Relaxed structures: MoSe2

In a sheet of MoSe2, every Mo atom was replaced by V or W. Each began in the structure of MoSe2, and the atoms and the in-plane lattice relaxed within its symmetry.

A sheet of VSe2, held on the lattice of MoSe2, spin-polarized, relaxed in PBE (VASP):
3
Lattice="3.3216 0 0 -1.6608 2.8766 0 0 0 16.3179" pbc="T T F"
Se 1.661 0.959 6.554
V 0 1.918 8.159
Se 1.661 0.959 9.764
